Crystal record: PbSn9 (C2)

The starting structure is that of Sn (I4_1/amd), with 1/10 of the Sn replaced by Pb in one ordered arrangement.

How was it computed?
The geometry is from PBEsol (our DFT code, 420 eV cutoff) under symmetry constraints. Single-point runs followed with r2SCAN (VASP). Values from the machine-learned potential PET-OMat-S follow a separate relaxation.

Computing times, on virtual CPUs of a shared Intel Xeon (Granite Rapids) server
Method | k-points | One run
PBEsol (our DFT code) | 5×5×6 | 3.7 min on 2 CPUs
r2SCAN (VASP) | 5×5×6 | not given
PET-OMat-S | n/a | under 1 s on 1 CPU
One run is the wall time to compute the 10-atom cell from scratch, at fixed geometry with those k-points, plus any analysis of its bands, orbitals and charges, which differs between methods.

The density of states is a broadened average over interpolated bands, and can be 20% or more from the value at the Fermi level itself.

Where are the atoms?
The crystal is monoclinic (C2). Its primitive cell in POSCAR format:
PbSn9
1.0
5.2194 -4.1828 -0.0209
5.2194 4.1828 -0.0209
-0.3939 0 6.262
Sn Pb
9 1
Direct
0.6488 0.9501 0.5843
0.0076 0.7906 0.3034
0.4542 0.7447 0.1965
0.8014 0.6211 0.8944
0.2553 0.5458 0.8035
0.6007 0.3993 0.5
0.0499 0.3512 0.4157
0.3789 0.1986 0.1056
0.2094 0.9924 0.6966
0.8438 0.1562 0

What is known of its stability?
At 0 K, PET-OMat-S finds no imaginary vibration in a supercell of 80 atoms.

What does the calculation predict?
Property | PBEsol | PET-OMat-S | r2SCAN
Formation energy (eV/atom) | −0.013 | 0.040 | n/a
Volume per atom (Å³) | 27.34 | 28.99 | n/a
Bulk modulus (GPa) | n/a | 42 | n/a
Density of states at E_F (states/eV per atom) | 0.46 | n/a | 0.39

It has no band gap in PBEsol, and the states at the Fermi level are mainly Sn p. The tight-binding model GFN1-xTB has no result, as it relaxes the crystal to another structure.